Relaxed structures: TiTaAl6

In strained TiTaAl6, one Ti atom in 4 was replaced by Sc, V or W. All runs used one cell of 32 atoms, in which the atoms and the lattice normal to the strained plane relaxed.

TiTaAl6 (P4/mmm), under +1% of biaxial strain in the (001) plane, relaxed in PBE (VASP):
{"group": "P4/mmm", "cell": {"a": 3.887, "c": 8.58}, "sites": [["Al", "1b", 0, 0, 0.5], ["Al", "1c", 0.5, 0.5, 0], ["Al", "4i", 0, 0.5, 0.2512], ["Ta", "1a", 0, 0, 0], ["Ti", "1d", 0.5, 0.5, 0.5]]}

Sc substituting for Ti in TiTaAl6 (P4/mmm), under +1% of biaxial strain in the (001) plane, 1 in 4, relaxed in PBE (VASP):
{"group": "I4/mmm", "cell": {"a": 7.775, "c": 17.281}, "sites": [["Al", "4d", 0, 0.5, 0.25], ["Al", "4e", 0, 0, 0.2517], ["Al", "8h", 0.2461, 0.2461, 0], ["Al", "16n", 0, 0.2484, 0.125], ["Al", "16n", 0, 0.2531, 0.3744], ["Sc", "2b", 0, 0, 0.5], ["Ta", "8f", 0.25, 0.25, 0.25], ["Ti", "2a", 0, 0, 0], ["Ti", "4c", 0, 0.5, 0]]}

V substituting for Ti in TiTaAl6 (P4/mmm), under +1% of biaxial strain in the (001) plane, 1 in 4, relaxed in PBE (VASP):
{"group": "I4/mmm", "cell": {"a": 7.775, "c": 17.06}, "sites": [["Al", "4d", 0, 0.5, 0.25], ["Al", "4e", 0, 0, 0.2494], ["Al", "8h", 0.2474, 0.2474, 0.5], ["Al", "16n", 0, 0.2487, 0.3763], ["Al", "16n", 0, 0.2508, 0.1239], ["Ta", "8f", 0.25, 0.25, 0.25], ["Ti", "2a", 0, 0, 0], ["Ti", "4c", 0, 0.5, 0], ["V", "2b", 0, 0, 0.5]]}

W substituting for Ti in TiTaAl6 (P4/mmm), under +1% of biaxial strain in the (001) plane, 1 in 4, relaxed in PBE (VASP):
{"group": "I4/mmm", "cell": {"a": 7.775, "c": 17.042}, "sites": [["Al", "4d", 0, 0.5, 0.25], ["Al", "4e", 0, 0, 0.2486], ["Al", "8h", 0.2494, 0.2494, 0.5], ["Al", "16n", 0, 0.2493, 0.376], ["Al", "16n", 0, 0.251, 0.1239], ["Ta", "8f", 0.25, 0.25, 0.25], ["Ti", "2a", 0, 0, 0], ["Ti", "4c", 0, 0.5, 0], ["W", "2b", 0, 0, 0.5]]}
